Relaxed structures: Ti17CuAg9

A second Cu atom was put on Ti sites at different distances from the first, in Cu-doped Ti2Ag. All runs used one cell of 27 atoms, in which the atoms and the lattice relaxed.

Ti17CuAg9 (I4mm), relaxed in r2SCAN:
{"group": "I4mm", "cell": {"a": 8.678, "c": 12.1}, "sites": [["Ag", "2a", 0, 0, 0.3299], ["Ag", "8c", 0.1647, 0.1647, 0.8363], ["Ag", "8d", 0, 0.3341, 0.3343], ["Cu", "2a", 0, 0, 0.0092], ["Ti", "2a", 0, 0, 0.6626], ["Ti", "8c", 0.1647, 0.1647, 0.5053], ["Ti", "8c", 0.1681, 0.1681, 0.1607], ["Ti", "8d", 0, 0.3283, 0.0032], ["Ti", "8d", 0, 0.3342, 0.6598]]}

Ti17CuAg9 (I4mm), relaxed in PBEsol:
{"group": "I4mm", "cell": {"a": 8.579, "c": 12.024}, "sites": [["Ag", "2a", 0, 0, 0.3295], ["Ag", "8c", 0.165, 0.165, 0.8363], ["Ag", "8d", 0, 0.3337, 0.3342], ["Cu", "2a", 0, 0, 0.0075], ["Ti", "2a", 0, 0, 0.6633], ["Ti", "8c", 0.1647, 0.1647, 0.5054], ["Ti", "8c", 0.1683, 0.1683, 0.1606], ["Ti", "8d", 0, 0.3286, 0.003], ["Ti", "8d", 0, 0.3343, 0.6603]]}

Ti17CuAg9 (I4mm), relaxed in r2SCAN+D3(BJ)+SOC:
{"group": "I4mm", "cell": {"a": 8.605, "c": 12.018}, "sites": [["Ag", "2a", 0, 0, 0.3297], ["Ag", "8c", 0.1649, 0.1649, 0.8364], ["Ag", "8d", 0, 0.3339, 0.3343], ["Cu", "2a", 0, 0, 0.0079], ["Ti", "2a", 0, 0, 0.6633], ["Ti", "8c", 0.1646, 0.1646, 0.5052], ["Ti", "8c", 0.168, 0.168, 0.1607], ["Ti", "8d", 0, 0.3283, 0.003], ["Ti", "8d", 0, 0.3342, 0.6602]]}

Ti16Cu2Ag9 (C2/m), close pair, relaxed in r2SCAN:
{"group": "C2/m", "cell": {"a": 12.218, "b": 11.989, "c": 8.672, "beta": 134.78}, "sites": [["Ag", "2c", 0, 0, 0.5], ["Ag", "4h", 0, 0.3292, 0.5], ["Ag", "4i", 0.1693, 0.5, 0.8345], ["Ag", "8j", 0.1627, 0.1634, 0.8342], ["Cu", "4i", 0.0073, 0, 0.1574], ["Ti", "4i", 0.1594, 0.5, 0.1643], ["Ti", "4i", 0.165, 0.5, 0.4912], ["Ti", "8j", 0.005, 0.3329, 0.1651], ["Ti", "8j", 0.164, 0.1652, 0.169], ["Ti", "8j", 0.1714, 0.1624, 0.4954]]}

Ti16Cu2Ag9 (C2/m), close pair, relaxed in PBEsol:
{"group": "C2/m", "cell": {"a": 12.134, "b": 11.867, "c": 8.585, "beta": 134.93}, "sites": [["Ag", "2a", 0, 0, 0], ["Ag", "4g", 0, 0.3298, 0], ["Ag", "4i", 0.1696, 0.5, 0.3343], ["Ag", "8j", 0.1633, 0.1638, 0.3344], ["Cu", "4i", 0.0054, 0, 0.6575], ["Ti", "4i", 0.1601, 0.5, 0.6645], ["Ti", "4i", 0.1657, 0.5, 0.9915], ["Ti", "8j", 0.0051, 0.3331, 0.6657], ["Ti", "8j", 0.1636, 0.1654, 0.6684], ["Ti", "8j", 0.1705, 0.1627, 0.9951]]}

Ti16Cu2Ag9 (C2/m), close pair, relaxed in r2SCAN+D3(BJ)+SOC:
{"group": "C2/m", "cell": {"a": 12.124, "b": 11.892, "c": 8.601, "beta": 134.8}, "sites": [["Ag", "2a", 0, 0, 0], ["Ag", "4g", 0, 0.3294, 0], ["Ag", "4i", 0.1694, 0.5, 0.3344], ["Ag", "8j", 0.1628, 0.1635, 0.3342], ["Cu", "4i", 0.0057, 0, 0.6569], ["Ti", "4i", 0.1599, 0.5, 0.6642], ["Ti", "4i", 0.1653, 0.5, 0.9917], ["Ti", "8j", 0.0048, 0.333, 0.6653], ["Ti", "8j", 0.164, 0.1652, 0.6689], ["Ti", "8j", 0.1708, 0.1624, 0.9952]]}

Ti16Cu2Ag9 (Fmm2), middle pair, relaxed in r2SCAN:
{"group": "Fmm2", "cell": {"a": 12.121, "b": 12.127, "c": 12.239}, "sites": [["Ag", "4a", 0, 0, 0.662], ["Ag", "8c", 0, 0.168, 0.1642], ["Ag", "8d", 0.1685, 0, 0.1682], ["Ag", "16e", 0.1656, 0.1649, 0.6632], ["Cu", "8d", 0.1645, 0, 0.4897], ["Ti", "4a", 0, 0, 0.3373], ["Ti", "4a", 0, 0, 0.9962], ["Ti", "8c", 0, 0.1639, 0.4969], ["Ti", "8c", 0, 0.1669, 0.843], ["Ti", "8d", 0.1647, 0, 0.8395], ["Ti", "16e", 0.1662, 0.1692, 0.3403], ["Ti", "16e", 0.1712, 0.1611, 0.9968]]}

Ti16Cu2Ag9 (Fmm2), middle pair, relaxed in PBEsol:
{"group": "Fmm2", "cell": {"a": 11.993, "b": 12.0, "c": 12.137}, "sites": [["Ag", "4a", 0, 0, 0.3283], ["Ag", "8c", 0, 0.1675, 0.8308], ["Ag", "8d", 0.1684, 0, 0.8353], ["Ag", "16e", 0.1658, 0.165, 0.33], ["Cu", "8d", 0.1646, 0, 0.1584], ["Ti", "4a", 0, 0, 0.0043], ["Ti", "4a", 0, 0, 0.6626], ["Ti", "8c", 0, 0.1647, 0.164], ["Ti", "8c", 0, 0.1672, 0.5086], ["Ti", "8d", 0.1646, 0, 0.5053], ["Ti", "16e", 0.1661, 0.1694, 0.0066], ["Ti", "16e", 0.1712, 0.1611, 0.6634]]}

Ti16Cu2Ag9 (Fmm2), middle pair, relaxed in r2SCAN+D3(BJ)+SOC:
{"group": "Fmm2", "cell": {"a": 12.02, "b": 12.021, "c": 12.149}, "sites": [["Ag", "4a", 0, 0, 0.3286], ["Ag", "8c", 0, 0.1678, 0.8308], ["Ag", "8d", 0.1685, 0, 0.8349], ["Ag", "16e", 0.1657, 0.1649, 0.3298], ["Cu", "8d", 0.1646, 0, 0.1576], ["Ti", "4a", 0, 0, 0.004], ["Ti", "4a", 0, 0, 0.663], ["Ti", "8c", 0, 0.164, 0.1638], ["Ti", "8c", 0, 0.1671, 0.5092], ["Ti", "8d", 0.1647, 0, 0.5056], ["Ti", "16e", 0.1662, 0.1692, 0.0066], ["Ti", "16e", 0.1713, 0.161, 0.6637]]}

Ti16Cu2Ag9 (C2/m), far pair, relaxed in r2SCAN:
{"group": "C2/m", "cell": {"a": 14.939, "b": 8.583, "c": 8.546, "beta": 124.79}, "sites": [["Ag", "2b", 0, 0.5, 0], ["Ag", "4g", 0, 0.1649, 0], ["Ag", "4i", 0.0038, 0.5, 0.6721], ["Ag", "8j", 0.0003, 0.1655, 0.6689], ["Cu", "4i", 0.1741, 0, 0.0046], ["Ti", "4i", 0.1687, 0, 0.3294], ["Ti", "4i", 0.1697, 0, 0.6762], ["Ti", "8j", 0.1717, 0.3254, 0.0058], ["Ti", "8j", 0.1722, 0.3349, 0.6699], ["Ti", "8j", 0.175, 0.3372, 0.3425]]}

Ti16Cu2Ag9 (C2/m), far pair, relaxed in PBEsol:
{"group": "C2/m", "cell": {"a": 14.796, "b": 8.496, "c": 8.457, "beta": 124.74}, "sites": [["Ag", "2d", 0, 0.5, 0.5], ["Ag", "4h", 0, 0.1647, 0.5], ["Ag", "4i", 0.0041, 0.5, 0.1722], ["Ag", "8j", 0.0002, 0.1657, 0.1688], ["Cu", "4i", 0.1726, 0, 0.5032], ["Ti", "4i", 0.1684, 0, 0.8291], ["Ti", "4i", 0.1692, 0, 0.1756], ["Ti", "8j", 0.1714, 0.3253, 0.5058], ["Ti", "8j", 0.172, 0.3344, 0.1695], ["Ti", "8j", 0.1745, 0.3372, 0.8417]]}

Ti16Cu2Ag9 (C2/m), far pair, relaxed in r2SCAN+D3(BJ)+SOC:
{"group": "C2/m", "cell": {"a": 14.823, "b": 8.511, "c": 8.473, "beta": 124.77}, "sites": [["Ag", "2b", 0, 0.5, 0], ["Ag", "4g", 0, 0.1649, 0], ["Ag", "4i", 0.0039, 0.5, 0.6722], ["Ag", "8j", 0.0003, 0.1657, 0.6688], ["Cu", "4i", 0.1728, 0, 0.0033], ["Ti", "4i", 0.1682, 0, 0.3288], ["Ti", "4i", 0.1693, 0, 0.676], ["Ti", "8j", 0.1715, 0.3255, 0.0056], ["Ti", "8j", 0.172, 0.335, 0.6697], ["Ti", "8j", 0.1747, 0.3374, 0.3422]]}
